Na2ScGaS4 (I-4)

Na2ScGaS4 was built from Na2InGaSe4 (I-4) by replacing Se by S, then replacing In by Sc.

r2SCAN: meta-GGA DFT (our DFT code), gave the structure
G0W0@PBEsol: many-body GW (VASP), at the r2SCAN geometry
PBEsol: plane-wave DFT (VASP), relaxed for itself

Computing times, on virtual CPUs of a shared AMD EPYC server
Method | k-points | One run
r2SCAN (our DFT code) | 5×5×5 | 43 s on 1 CPU
PBEsol (VASP) | 5×5×5 | not given
r2SCAN+D3(BJ) (our DFT code) | 5×5×5 | 21 s on 1 CPU
MS-PBEl (VASP) | 5×5×5 | not given
HISS (our DFT code) | 3×3×3 | 32 s on 1 CPU
HSE06 (our DFT code) | 3×3×3 | 31 s on 1 CPU
G0W0@PBEsol (VASP) | 3×3×3 | not given
evGW@r2SCAN (VASP) | 3×3×3 | not given
G0W0+BSE (VASP) | 6×6×6 | not given
One run is the wall time to compute the 8-atom cell from scratch, at fixed geometry with those k-points, plus any analysis of its bands, orbitals and charges, which differs between methods. The time of a method with +BSE in its name includes its semilocal bands and screening, but not the run whose gap it borrows.

The G0W0@PBEsol k-mesh misses a band edge, which was reached by a step of 0.28 eV along the r2SCAN bands. The formation energy's elemental references include the S8 molecule.

Property | r2SCAN | G0W0@PBEsol | PBEsol
Band gap (eV) | 3.06 | 4.64 | 2.60
Formation energy (eV/atom) | −1.465 | n/a | −1.231
Volume per atom (Å³) | 24.83 | n/a | 24.27
Mean static permittivity | 7.6 | n/a | 8.5
Bulk modulus (GPa) | n/a | n/a | 28
Harmonic-mean electron mass (m_e) | 0.869 | n/a | 0.857

In r2SCAN the gap is indirect; the valence edge is mainly S p; the conduction edge is mainly Sc d. evGW@r2SCAN tends to overestimate gaps. The self-consistent evGW@r2SCAN in the program VASP gives a band gap of 5.77 eV. Excitons were added by the Bethe-Salpeter equation (G0W0+BSE, in VASP), on r2SCAN bands moved rigidly to the gap of G0W0@PBEsol. In tests, such excitons' binding energies lay 10 to 90% above those of published calculations. The ions are held still. In a polar crystal their screening weakens the real binding, at times severalfold if it is well under 1 eV. The equation's k-mesh and limited bands can put its refractive index 5% off, or 10% near the absorption edge. Too narrow a borrowed gap puts the excitons too low by as much, and an index too high. In G0W0+BSE, the lowest direct exciton's binding energy is 0.77 eV, the lowest bright exciton's energy is 3.97 eV and the mean refractive index at 589 nm is 2.13. The binding energy counts from the smallest direct gap, and that exciton is bright.

At 0 K, r2SCAN finds no imaginary vibration at the zone centre, though LDA in our DFT code finds almost no stiffness against one strain.

The crystal is tetragonal (I-4). Its primitive cell in fractional coordinates:
a, b, c = 6.656, 6.656, 6.656 Å; α, β, γ = 122.87°, 122.87°, 85.1°
Na 0 0 0
Na 0.25 0.75 0.5
Ga 0.75 0.25 0.5
S 0.4321 0.8931 0.0708
S 0.1069 0.1777 0.539
S 0.8223 0.3613 0.9292
S 0.6387 0.5679 0.461
Sc 0.5 0.5 0

Na has 4 S at 2.75 to 2.84 Å; Sc has 4 S at 2.44 Å; Ga has 4 S at 2.28 Å.